Relaxed structures: Pt3Ag2Cu2

In Pt3Ag2Cu2, a fraction x of the Ag atoms was replaced by Au. Every composition used one cell of 14 atoms with 4 of these sites, and the atoms and the lattice relaxed.

Pt3Ag2Cu2 (C2/m), relaxed in r2SCAN:
{"group": "C2/m", "cell": {"a": 8.896, "b": 3.933, "c": 5.938, "beta": 95.02}, "sites": [["Ag", "4i", 0.2123, 0.5, 0.1584], ["Cu", "4i", 0.1335, 0, 0.4247], ["Pt", "2a", 0, 0, 0], ["Pt", "4i", 0.0771, 0.5, 0.6997]]}

Pt6Ag3AuCu4 (P1), relaxed in PBEsol:
14
Lattice="4.4059 -1.9503 0.0097 -0.6016 3.9007 5.9028 -0.6017 -3.9007 5.9028" pbc="T T T"
Cu 0.933 -0.001 2.511
Cu 2.867 -1.947 3.396
Pt 0.247 -1.949 4.137
Pt 0.26 1.949 4.137
Ag 2.025 -3.899 4.978
Au 2.028 -0.002 4.972
Pt -0.599 0 5.908
Pt 3.801 1.95 5.912
Ag 1.176 -1.959 6.84
Ag 1.173 1.959 6.846
Pt 2.959 -3.901 7.669
Pt 2.943 0.001 7.678
Cu 0.327 0.001 8.419
Cu 2.277 -1.954 9.303

Pt3AgAuCu2 (P1), relaxed in r2SCAN:
14
Lattice="4.4451 -1.967 0.0101 -0.6071 3.9327 5.9408 -0.6064 -3.9335 5.9415" pbc="T T T"
Pt 0 0 0.007
Cu 0.933 0 2.532
Cu 2.904 -1.967 3.422
Pt 0.258 -1.967 4.156
Pt 0.258 1.966 4.156
Au 2.047 -3.934 4.998
Au 2.046 -0.001 4.998
Pt -0.607 -0.001 5.948
Ag 1.184 -1.967 6.898
Ag 1.183 1.966 6.898
Pt 2.977 -3.934 7.723
Pt 2.976 -0.001 7.723
Cu 0.326 0 8.473
Cu 2.297 -1.968 9.363

Pt3AgAuCu2 (P1), relaxed in PBEsol:
14
Lattice="4.4047 -1.9531 0.0004 -0.6145 3.9051 5.9133 -0.6139 -3.9062 5.914" pbc="T T T"
Pt 0 0 0.006
Cu 0.925 0 2.518
Cu 2.864 -1.954 3.396
Pt 0.245 -1.953 4.141
Pt 0.245 1.952 4.141
Au 2.016 -3.906 4.976
Au 2.016 -0.001 4.975
Pt -0.614 -0.001 5.92
Ag 1.158 -1.953 6.858
Ag 1.158 1.952 6.858
Pt 2.934 -3.906 7.676
Pt 2.934 -0.001 7.676
Cu 0.311 -0.001 8.431
Cu 2.25 -1.954 9.309

Pt6AgAu3Cu4 (P1), relaxed in PBEsol:
14
Lattice="4.405 -1.9511 -0.0136 -0.6335 3.9005 5.9391 -0.6326 -3.9017 5.94" pbc="T T T"
Pt 0.004 0.001 0.006
Cu 0.916 0.003 2.527
Cu 2.852 -1.952 3.396
Pt 0.236 -1.951 4.157
Pt 0.218 1.95 4.165
Au 2.002 -3.912 4.977
Au 1.999 0.009 4.988
Pt 3.769 -1.953 5.927
Au 1.137 -1.95 6.891
Ag 1.138 1.949 6.881
Pt 2.906 -3.902 7.698
Pt 2.919 -0.001 7.698
Cu 0.291 -0.004 8.469
Cu 2.218 -1.952 9.34

Pt3Au2Cu2 (P-1), relaxed in r2SCAN:
{"group": "P-1", "cell": {"a": 3.922, "b": 4.856, "c": 6.031, "alpha": 84.04, "beta": 89.98, "gamma": 66.21}, "sites": [["Au", "2i", 0.2873, 0.4255, 0.8377], ["Cu", "2i", 0.1347, 0.7302, 0.4264], ["Pt", "1a", 0, 0, 0], ["Pt", "2i", 0.4245, 0.1511, 0.2988]]}

Pt3Au2Cu2 (P-1), relaxed in PBEsol:
{"group": "P-1", "cell": {"a": 3.9, "b": 4.816, "c": 5.998, "alpha": 83.97, "beta": 89.98, "gamma": 66.14}, "sites": [["Au", "2i", 0.2874, 0.4253, 0.8389], ["Cu", "2i", 0.1352, 0.7293, 0.4266], ["Pt", "1a", 0, 0, 0], ["Pt", "2i", 0.4243, 0.1514, 0.2983]]}
